Tetragonal BaSrMoWO8 from first principles

BaSrMoWO8 was derived from BaSrMo2O8 (I-4m2) by replacing 50% of the Mo by W in an ordered pattern.

How was it computed?
We optimised the atoms and lattice with plane-wave r2SCAN in our DFT code, keeping the symmetry. We then ran the hybrid HSE06 (our DFT code) on the result. For comparison we relaxed it with PBEsol (VASP).

Computing times, on virtual CPUs of a shared AMD EPYC server
Method | k-points | One run
r2SCAN (our DFT code) | 5×5×5 | 51 s on 1 CPU
PBEsol (VASP) | 5×5×5 | not given
r2SCAN-L (VASP) | 5×5×5 | not given
r2SCAN (our DFT code, second run) | 5×5×5 | 26 s on 1 CPU
PBE0 (VASP) | 3×3×3 | not given
HSE06 (our DFT code) | 3×3×3 | 44 s on 1 CPU
HSE06+BSE (VASP) | 4×4×4 | not given
One run is the wall time to compute the 12-atom cell from scratch, at fixed geometry with those k-points, plus any analysis of its bands, orbitals and charges, which differs between methods. The time of a method with +BSE in its name includes its semilocal bands and screening, but not the run whose gap it borrows.

Spin-orbit coupling is left out of the properties listed below, though the crystal holds W.

What does the calculation predict?
Property | Method and value
Band gap (eV) | r2SCAN gives 4.56, HSE06 gives 5.63, PBEsol gives 4.08
Formation energy (eV/atom) | r2SCAN gives −2.773, PBEsol gives −2.631
Volume per atom (Å³) | r2SCAN gives 18.04, PBEsol gives 17.78
Mean static permittivity | r2SCAN gives 7.1, PBEsol gives 7.5
Bulk modulus (GPa) | PBEsol gives 62
Harmonic-mean electron mass (m_e) | r2SCAN gives 1.290, PBEsol gives 1.212

In r2SCAN the gap is nearly direct; the valence edge is mainly O p; the conduction edge is mainly Mo d and O p. Excitons were added by the Bethe-Salpeter equation (HSE06+BSE, in VASP), on PBEsol bands moved rigidly to the gap of HSE06. In tests, such excitons' binding energies lay up to 35% above those of published calculations. The ions are held still. In a polar crystal their screening weakens the real binding, at times severalfold if it is well under 1 eV. The equation's k-mesh and limited bands can put its refractive index 5% off, or 10% near the absorption edge. HSE06's gap is often 1 to 3 eV too narrow in a wide-gap crystal, and about 1 eV in a thin film, which puts the excitons too low by as much, and an index up to 15% too high. In HSE06+BSE, the lowest direct exciton's binding energy is 2.25 eV, the lowest bright exciton's energy is 3.65 eV and the mean refractive index at 589 nm is 1.85. The binding energy counts from the smallest direct gap, and that exciton is dark or weak.

What is known of its stability?
At 0 K, r2SCAN finds no imaginary vibration at the zone centre.

Where are the atoms?
data_BaSrMoWO8
_symmetry_space_group_name_H-M 'I-4m2'
_symmetry_Int_Tables_number 119
_cell_length_a 7.857
_cell_length_b 7.857
_cell_length_c 7.015
_cell_angle_alpha 90
_cell_angle_beta 90
_cell_angle_gamma 90
loop_
_atom_site_label
_atom_site_fract_x
_atom_site_fract_y
_atom_site_fract_z
O1 0.1811 0 0.3471
O2 0 0.3253 0.0916
Sr1 0.5 0 0.25
W1 0 0 0.5
Mo1 0 0.5 0.25
Ba1 0 0 0